Relaxed structures: BeTe

A uniaxial stress strained BeTe along [111]. Positive strain is tensile. The atoms and the rest of the lattice relaxed, so that the only stress is the imposed one.

BeTe (F-43m), relaxed in PW91 (VASP):
{"group": "F-43m", "cell": {"a": 5.671}, "sites": [["Be", "4a", 0, 0, 0], ["Te", "4c", 0.25, 0.25, 0.25]]}

BeTe (F-43m), -2% uniaxial strain along [111], relaxed in PBEsol (Quantum ESPRESSO):
{"group": "R3m", "cell": {"a": 3.98, "c": 9.518}, "sites": [["Be", "3a", 0, 0, 0.9989], ["Te", "3a", 0, 0, 0.2511]]}

BeTe (F-43m), -2% uniaxial strain along [111], relaxed in PW91 (VASP):
{"group": "R3m", "cell": {"a": 4.024, "c": 9.625}, "sites": [["Be", "3a", 0, 0, 0.999], ["Te", "3a", 0, 0, 0.251]]}

BeTe (F-43m), -1% uniaxial strain along [111], relaxed in PBEsol (Quantum ESPRESSO):
{"group": "R3m", "cell": {"a": 3.972, "c": 9.615}, "sites": [["Be", "3a", 0, 0, 0.9995], ["Te", "3a", 0, 0, 0.2505]]}

BeTe (F-43m), -1% uniaxial strain along [111], relaxed in PW91 (VASP):
{"group": "R3m", "cell": {"a": 4.016, "c": 9.724}, "sites": [["Be", "3a", 0, 0, 0.9995], ["Te", "3a", 0, 0, 0.2505]]}

BeTe (F-43m), +1% uniaxial strain along [111], relaxed in PBEsol (Quantum ESPRESSO):
{"group": "R3m", "cell": {"a": 3.958, "c": 9.81}, "sites": [["Be", "3a", 0, 0, 0.0005], ["Te", "3a", 0, 0, 0.2495]]}

BeTe (F-43m), +1% uniaxial strain along [111], relaxed in PW91 (VASP):
{"group": "R3m", "cell": {"a": 4.003, "c": 9.92}, "sites": [["Be", "3a", 0, 0, 0.0004], ["Te", "3a", 0, 0, 0.2496]]}

BeTe (F-43m), +2% uniaxial strain along [111], relaxed in PBEsol (Quantum ESPRESSO):
{"group": "R3m", "cell": {"a": 3.952, "c": 9.907}, "sites": [["Be", "3a", 0, 0, 0.0009], ["Te", "3a", 0, 0, 0.2491]]}

BeTe (F-43m), +2% uniaxial strain along [111], relaxed in PW91 (VASP):
{"group": "R3m", "cell": {"a": 3.997, "c": 10.018}, "sites": [["Be", "3a", 0, 0, 0.0008], ["Te", "3a", 0, 0, 0.2492]]}

BeTe (F-43m), +2% uniaxial strain along [111], other dimensions held, relaxed in PBEsol (Quantum ESPRESSO):
{"group": "R3m", "cell": {"a": 3.965, "c": 9.907}, "sites": [["Be", "3a", 0, 0, 0.0008], ["Te", "3a", 0, 0, 0.2492]]}

BeTe (F-43m), +2% uniaxial strain along [111], other dimensions held, relaxed in PW91 (VASP):
{"group": "R3m", "cell": {"a": 4.01, "c": 10.018}, "sites": [["Be", "3a", 0, 0, 0.9993], ["Te", "3a", 0, 0, 0.7507]]}
